Relaxed structures: MgFeRh4Al2

One point defect at a time was put into MgFeRh4Al2: Mg-on-Al antisite (site 2 of 2); Fe vacancy. The perfect cell has 32 atoms. Its lattice was held, and the atoms relaxed.

MgFeRh4Al2 (P4/mmm), spin-polarized, relaxed in PBEsol (our DFT code):
{"group": "P4/mmm", "cell": {"a": 4.225, "c": 5.99}, "sites": [["Al", "1b", 0, 0, 0.5], ["Al", "1c", 0.5, 0.5, 0], ["Fe", "1d", 0.5, 0.5, 0.5], ["Mg", "1a", 0, 0, 0], ["Rh", "4i", 0, 0.5, 0.2574]]}

A neutral Mg-on-Al antisite (site 2 of 2) in MgFeRh4Al2 (P4/mmm), 32-atom cell, spin-polarized, relaxed in PBEsol (our DFT code):
{"group": "I4/mmm", "cell": {"a": 8.449, "c": 11.98}, "sites": [["Al", "2a", 0, 0, 0], ["Al", "4c", 0, 0.5, 0], ["Al", "8f", 0.25, 0.25, 0.25], ["Fe", "4d", 0, 0.5, 0.25], ["Fe", "4e", 0, 0, 0.251], ["Mg", "2b", 0, 0, 0.5], ["Mg", "8h", 0.2489, 0.2489, 0.5], ["Rh", "16n", 0, 0.249, 0.128], ["Rh", "16n", 0, 0.2541, 0.369]]}

A neutral Mg-on-Al antisite (site 2 of 2) in MgFeRh4Al2 (P4/mmm), 32-atom cell, spin-polarized, relaxed in r2SCAN (VASP):
{"group": "I4/mmm", "cell": {"a": 8.482, "c": 12.014}, "sites": [["Al", "2a", 0, 0, 0], ["Al", "4c", 0, 0.5, 0], ["Al", "8f", 0.25, 0.25, 0.25], ["Fe", "4d", 0, 0.5, 0.25], ["Fe", "4e", 0, 0, 0.2509], ["Mg", "2b", 0, 0, 0.5], ["Mg", "8h", 0.2491, 0.2491, 0.5], ["Rh", "16n", 0, 0.249, 0.1275], ["Rh", "16n", 0, 0.254, 0.3697]]}

A neutral Fe vacancy in MgFeRh4Al2 (P4/mmm), 32-atom cell, spin-polarized, relaxed in PBEsol (our DFT code):
{"group": "I4/mmm", "cell": {"a": 8.449, "c": 11.98}, "sites": [["Al", "4d", 0, 0.5, 0.25], ["Al", "4e", 0, 0, 0.2531], ["Al", "8h", 0.2469, 0.2469, 0.5], ["Fe", "2a", 0, 0, 0], ["Fe", "4c", 0, 0.5, 0], ["Mg", "8f", 0.25, 0.25, 0.25], ["Rh", "16n", 0, 0.2485, 0.1205], ["Rh", "16n", 0, 0.2498, 0.3787]]}

A neutral Fe vacancy in MgFeRh4Al2 (P4/mmm), 32-atom cell, spin-polarized, relaxed in r2SCAN (VASP):
{"group": "I4/mmm", "cell": {"a": 8.482, "c": 12.014}, "sites": [["Al", "4d", 0, 0.5, 0.25], ["Al", "4e", 0, 0, 0.2531], ["Al", "8h", 0.2469, 0.2469, 0.5], ["Fe", "2a", 0, 0, 0], ["Fe", "4c", 0, 0.5, 0], ["Mg", "8f", 0.25, 0.25, 0.25], ["Rh", "16n", 0, 0.2487, 0.1212], ["Rh", "16n", 0, 0.2494, 0.3782]]}
